Relaxed structures: Hf2ZrTiO8

Biaxial strain was applied to Hf2ZrTiO8 in the (001) plane. Positive strain is tensile. The atoms and the rest of the lattice relaxed, so that the only stress is the imposed one.

Hf2ZrTiO8 (P-42m), relaxed in PBEsol:
{"group": "P-42m", "cell": {"a": 5.037, "c": 5.043}, "sites": [["Hf", "2e", 0, 0.5, 0], ["O", "4n", 0.2122, 0.2122, 0.7138], ["O", "4n", 0.2919, 0.2919, 0.207], ["Ti", "1c", 0, 0, 0.5], ["Zr", "1b", 0.5, 0.5, 0.5]]}

Hf2ZrTiO8 (P-42m), -1.5% biaxial strain in the (001) plane, relaxed in PBEsol:
{"group": "P-42m", "cell": {"a": 4.962, "c": 5.102}, "sites": [["Hf", "2e", 0, 0.5, 0], ["O", "4n", 0.2165, 0.2165, 0.7075], ["O", "4n", 0.2883, 0.2883, 0.2043], ["Ti", "1c", 0, 0, 0.5], ["Zr", "1b", 0.5, 0.5, 0.5]]}

Hf2ZrTiO8 (P-42m), -0.75% biaxial strain in the (001) plane, relaxed in PBEsol:
{"group": "P-42m", "cell": {"a": 5.0, "c": 5.072}, "sites": [["Hf", "2e", 0, 0.5, 0], ["O", "4n", 0.2144, 0.2144, 0.7105], ["O", "4n", 0.2901, 0.2901, 0.2055], ["Ti", "1c", 0, 0, 0.5], ["Zr", "1b", 0.5, 0.5, 0.5]]}

Hf2ZrTiO8 (P-42m), +0.75% biaxial strain in the (001) plane, relaxed in PBEsol:
{"group": "P-42m", "cell": {"a": 5.075, "c": 5.016}, "sites": [["Hf", "2e", 0, 0.5, 0], ["O", "4n", 0.2101, 0.2101, 0.7168], ["O", "4n", 0.2935, 0.2935, 0.2082], ["Ti", "1c", 0, 0, 0.5], ["Zr", "1b", 0.5, 0.5, 0.5]]}

Hf2ZrTiO8 (P-42m), +1.5% biaxial strain in the (001) plane, relaxed in PBEsol:
{"group": "P-42m", "cell": {"a": 5.113, "c": 4.992}, "sites": [["Hf", "2e", 0, 0.5, 0], ["O", "4n", 0.2081, 0.2081, 0.7194], ["O", "4n", 0.2949, 0.2949, 0.2092], ["Ti", "1c", 0, 0, 0.5], ["Zr", "1b", 0.5, 0.5, 0.5]]}

Hf2ZrTiO8 (P-42m), +1.5% biaxial strain in the (001) plane, other dimensions held, relaxed in PBEsol:
{"group": "P-42m", "cell": {"a": 5.113, "c": 5.043}, "sites": [["Hf", "2e", 0, 0.5, 0], ["O", "4n", 0.2087, 0.2087, 0.717], ["O", "4n", 0.2951, 0.2951, 0.2074], ["Ti", "1c", 0, 0, 0.5], ["Zr", "1b", 0.5, 0.5, 0.5]]}
